Tetragonal Mg2SnSiN4 from first principles

The starting structure is that of MgSiN2 (I-42d), with 1/2 of the Si replaced by Sn in one ordered arrangement.

Structure relaxed by PBEsol in the program Quantum ESPRESSO. Also run on that structure: the hybrid PBE0 (VASP) and SCAN (VASP). Relaxed separately: the machine-learned potential SevenNet-0.

Computing times, on virtual CPUs of a shared server
Method | k-points | One run
PBEsol (Quantum ESPRESSO) | 7×7×7 | 2.5 min on 6 CPUs
SCAN (VASP) | 7×7×7 | not given
PBE0 (VASP) | 4×4×4 | not given
SevenNet-0 | n/a | under 1 s on 1 CPU
One run is the wall time to compute the 8-atom cell from scratch, at fixed geometry with those k-points, plus any analysis of its bands, orbitals and charges, which differs between methods.

The crystal is tetragonal (I-4). Its primitive cell in POSCAR format:
Mg2SnSiN4
1.0
-2.3575 2.3575 4.4026
2.3575 -2.3575 4.4026
2.3575 2.3575 -4.4026
N Mg Si Sn
4 2 1 1
Direct
0.6061 0.6075 0.4382
0.3925 0.8307 0.9986
0.1693 0.1678 0.5618
0.8322 0.3939 0.0014
0 0 0
0.75 0.25 0.5
0.5 0.5 0
0.25 0.75 0.5

Mg has 4 N at 2.08 to 2.12 Å; Si has 4 N at 1.76 Å; Sn has 4 N at 2.07 Å.

Property | Method and value
Band gap (eV) | PBEsol gives 2.10, PBE0 gives 4.11, SCAN gives 2.55
Formation energy (eV/atom) | PBEsol gives −0.847, SevenNet-0 gives −0.772
Volume per atom (Å³) | PBEsol gives 12.23, SevenNet-0 gives 12.56
Bulk modulus (GPa) | SevenNet-0 gives 139

In PBEsol the gap is indirect; the valence edge is mainly N p. Local-orbital rev-vdW-DF2 in the program CP2K has no result, as it failed a test of convergence.

At 0 K, SevenNet-0 finds no imaginary vibration in a supercell of 64 atoms.